Relaxed structures: Ru2RhNiAl4

A uniaxial stress strained Ru2RhNiAl4 along [0001]. Positive strain is tensile. Indices refer to the conventional cell of the ordered crystal (R-3m). On the cubic axes of the simpler crystal in which Ni and Rh aren't told apart, [0001] is of the type <111>. The atoms and the rest of the lattice relaxed, so that the only stress is the imposed one.

Ru2RhNiAl4 (R-3m), -1% uniaxial strain along [0001], relaxed in PBE (Quantum ESPRESSO):
{"group": "R-3m", "cell": {"a": 4.216, "c": 20.385}, "sites": [["Al", "6c", 0, 0, 0.1252], ["Al", "6c", 0, 0, 0.3757], ["Ni", "3b", 0, 0, 0.5], ["Rh", "3a", 0, 0, 0], ["Ru", "6c", 0, 0, 0.2481]]}

Ru2RhNiAl4 (R-3m), -2% uniaxial strain along [0001], relaxed in PBE (Quantum ESPRESSO):
{"group": "R-3m", "cell": {"a": 4.226, "c": 20.179}, "sites": [["Al", "6c", 0, 0, 0.1251], ["Al", "6c", 0, 0, 0.3759], ["Ni", "3b", 0, 0, 0.5], ["Rh", "3a", 0, 0, 0], ["Ru", "6c", 0, 0, 0.2482]]}

Ru2RhNiAl4 (R-3m), -3% uniaxial strain along [0001], relaxed in PBE (Quantum ESPRESSO):
{"group": "R-3m", "cell": {"a": 4.236, "c": 19.973}, "sites": [["Al", "6c", 0, 0, 0.125], ["Al", "6c", 0, 0, 0.376], ["Ni", "3b", 0, 0, 0.5], ["Rh", "3a", 0, 0, 0], ["Ru", "6c", 0, 0, 0.2483]]}

Ru2RhNiAl4 (R-3m), -3% uniaxial strain along [0001], other dimensions held, relaxed in PBE (Quantum ESPRESSO):
{"group": "R-3m", "cell": {"a": 4.205, "c": 19.973}, "sites": [["Al", "6c", 0, 0, 0.1251], ["Al", "6c", 0, 0, 0.376], ["Ni", "3b", 0, 0, 0.5], ["Rh", "3a", 0, 0, 0], ["Ru", "6c", 0, 0, 0.2482]]}
